Relaxed structures: Zn7S2Se5

A uniaxial stress strained Zn7S2Se5 along [0001]. Positive strain is tensile. Indices refer to the conventional cell of the ordered crystal (R3m). On the cubic axes of the simpler crystal in which S and Se aren't told apart, [0001] is of the type <111>. The atoms and the rest of the lattice relaxed, so that the only stress is the imposed one.

Zn7S2Se5 (R3m), relaxed in LDA (CP2K):
{"group": "R3m", "cell": {"a": 3.895, "c": 66.817}, "sites": [["S", "3a", 0, 0, 0.2484], ["S", "3a", 0, 0, 0.5369], ["Se", "3a", 0, 0, 0.1084], ["Se", "3a", 0, 0, 0.393], ["Se", "3a", 0, 0, 0.6776], ["Se", "3a", 0, 0, 0.8238], ["Se", "3a", 0, 0, 0.9622], ["Zn", "3a", 0, 0, 0.1445], ["Zn", "3a", 0, 0, 0.2828], ["Zn", "3a", 0, 0, 0.4291], ["Zn", "3a", 0, 0, 0.5714], ["Zn", "3a", 0, 0, 0.7137], ["Zn", "3a", 0, 0, 0.86], ["Zn", "3a", 0, 0, 0.9983]]}

Zn7S2Se5 (R3m), +0.75% uniaxial strain along [0001], relaxed in PBE (VASP):
{"group": "R3m", "cell": {"a": 3.991, "c": 69.089}, "sites": [["S", "3a", 0, 0, 0.2486], ["S", "3a", 0, 0, 0.537], ["Se", "3a", 0, 0, 0.1084], ["Se", "3a", 0, 0, 0.393], ["Se", "3a", 0, 0, 0.6776], ["Se", "3a", 0, 0, 0.8238], ["Se", "3a", 0, 0, 0.9622], ["Zn", "3a", 0, 0, 0.1444], ["Zn", "3a", 0, 0, 0.2828], ["Zn", "3a", 0, 0, 0.429], ["Zn", "3a", 0, 0, 0.5714], ["Zn", "3a", 0, 0, 0.7136], ["Zn", "3a", 0, 0, 0.8599], ["Zn", "3a", 0, 0, 0.9982]]}

Zn7S2Se5 (R3m), +0.75% uniaxial strain along [0001], relaxed in LDA (CP2K):
{"group": "R3m", "cell": {"a": 3.888, "c": 67.319}, "sites": [["S", "3a", 0, 0, 0.2485], ["S", "3a", 0, 0, 0.537], ["Se", "3a", 0, 0, 0.1084], ["Se", "3a", 0, 0, 0.393], ["Se", "3a", 0, 0, 0.6776], ["Se", "3a", 0, 0, 0.8238], ["Se", "3a", 0, 0, 0.9622], ["Zn", "3a", 0, 0, 0.1444], ["Zn", "3a", 0, 0, 0.2827], ["Zn", "3a", 0, 0, 0.429], ["Zn", "3a", 0, 0, 0.5714], ["Zn", "3a", 0, 0, 0.7136], ["Zn", "3a", 0, 0, 0.8599], ["Zn", "3a", 0, 0, 0.9982]]}

Zn7S2Se5 (R3m), +1.5% uniaxial strain along [0001], relaxed in PBE (VASP):
{"group": "R3m", "cell": {"a": 3.984, "c": 69.603}, "sites": [["S", "3a", 0, 0, 0.2487], ["S", "3a", 0, 0, 0.5371], ["Se", "3a", 0, 0, 0.1084], ["Se", "3a", 0, 0, 0.3931], ["Se", "3a", 0, 0, 0.6777], ["Se", "3a", 0, 0, 0.8238], ["Se", "3a", 0, 0, 0.9624], ["Zn", "3a", 0, 0, 0.1443], ["Zn", "3a", 0, 0, 0.2828], ["Zn", "3a", 0, 0, 0.4289], ["Zn", "3a", 0, 0, 0.5713], ["Zn", "3a", 0, 0, 0.7136], ["Zn", "3a", 0, 0, 0.8598], ["Zn", "3a", 0, 0, 0.9982]]}

Zn7S2Se5 (R3m), +1.5% uniaxial strain along [0001], relaxed in LDA (CP2K):
{"group": "R3m", "cell": {"a": 3.881, "c": 67.82}, "sites": [["S", "3a", 0, 0, 0.2486], ["S", "3a", 0, 0, 0.5371], ["Se", "3a", 0, 0, 0.1085], ["Se", "3a", 0, 0, 0.3931], ["Se", "3a", 0, 0, 0.6777], ["Se", "3a", 0, 0, 0.8239], ["Se", "3a", 0, 0, 0.9623], ["Zn", "3a", 0, 0, 0.1444], ["Zn", "3a", 0, 0, 0.2827], ["Zn", "3a", 0, 0, 0.4289], ["Zn", "3a", 0, 0, 0.5713], ["Zn", "3a", 0, 0, 0.7135], ["Zn", "3a", 0, 0, 0.8599], ["Zn", "3a", 0, 0, 0.9981]]}

Zn7S2Se5 (R3m), +2.25% uniaxial strain along [0001], relaxed in PBE (VASP):
{"group": "R3m", "cell": {"a": 3.978, "c": 70.118}, "sites": [["S", "3a", 0, 0, 0.4628], ["S", "3a", 0, 0, 0.7513], ["Se", "3a", 0, 0, 0.0376], ["Se", "3a", 0, 0, 0.1761], ["Se", "3a", 0, 0, 0.3223], ["Se", "3a", 0, 0, 0.6069], ["Se", "3a", 0, 0, 0.8915], ["Zn", "3a", 0, 0, 0.0018], ["Zn", "3a", 0, 0, 0.1402], ["Zn", "3a", 0, 0, 0.2865], ["Zn", "3a", 0, 0, 0.4287], ["Zn", "3a", 0, 0, 0.5711], ["Zn", "3a", 0, 0, 0.7173], ["Zn", "3a", 0, 0, 0.8557]]}

Zn7S2Se5 (R3m), +2.25% uniaxial strain along [0001], relaxed in LDA (CP2K):
{"group": "R3m", "cell": {"a": 3.874, "c": 68.321}, "sites": [["S", "3a", 0, 0, 0.2486], ["S", "3a", 0, 0, 0.5372], ["Se", "3a", 0, 0, 0.1086], ["Se", "3a", 0, 0, 0.3932], ["Se", "3a", 0, 0, 0.6778], ["Se", "3a", 0, 0, 0.824], ["Se", "3a", 0, 0, 0.9624], ["Zn", "3a", 0, 0, 0.1443], ["Zn", "3a", 0, 0, 0.2826], ["Zn", "3a", 0, 0, 0.4289], ["Zn", "3a", 0, 0, 0.5713], ["Zn", "3a", 0, 0, 0.7135], ["Zn", "3a", 0, 0, 0.8598], ["Zn", "3a", 0, 0, 0.998]]}

Zn7S2Se5 (R3m), +2.25% uniaxial strain along [0001], other dimensions held, relaxed in PBE (VASP):
{"group": "R3m", "cell": {"a": 3.998, "c": 70.118}, "sites": [["S", "3a", 0, 0, 0.2487], ["S", "3a", 0, 0, 0.5371], ["Se", "3a", 0, 0, 0.1084], ["Se", "3a", 0, 0, 0.3931], ["Se", "3a", 0, 0, 0.6777], ["Se", "3a", 0, 0, 0.8238], ["Se", "3a", 0, 0, 0.9624], ["Zn", "3a", 0, 0, 0.1443], ["Zn", "3a", 0, 0, 0.2828], ["Zn", "3a", 0, 0, 0.4289], ["Zn", "3a", 0, 0, 0.5713], ["Zn", "3a", 0, 0, 0.7135], ["Zn", "3a", 0, 0, 0.8598], ["Zn", "3a", 0, 0, 0.9982]]}

Zn7S2Se5 (R3m), +2.25% uniaxial strain along [0001], other dimensions held, relaxed in LDA (CP2K):
{"group": "R3m", "cell": {"a": 3.895, "c": 68.321}, "sites": [["S", "3a", 0, 0, 0.2486], ["S", "3a", 0, 0, 0.5371], ["Se", "3a", 0, 0, 0.1085], ["Se", "3a", 0, 0, 0.3931], ["Se", "3a", 0, 0, 0.6777], ["Se", "3a", 0, 0, 0.8239], ["Se", "3a", 0, 0, 0.9623], ["Zn", "3a", 0, 0, 0.1443], ["Zn", "3a", 0, 0, 0.2826], ["Zn", "3a", 0, 0, 0.4289], ["Zn", "3a", 0, 0, 0.5713], ["Zn", "3a", 0, 0, 0.7135], ["Zn", "3a", 0, 0, 0.8598], ["Zn", "3a", 0, 0, 0.9981]]}
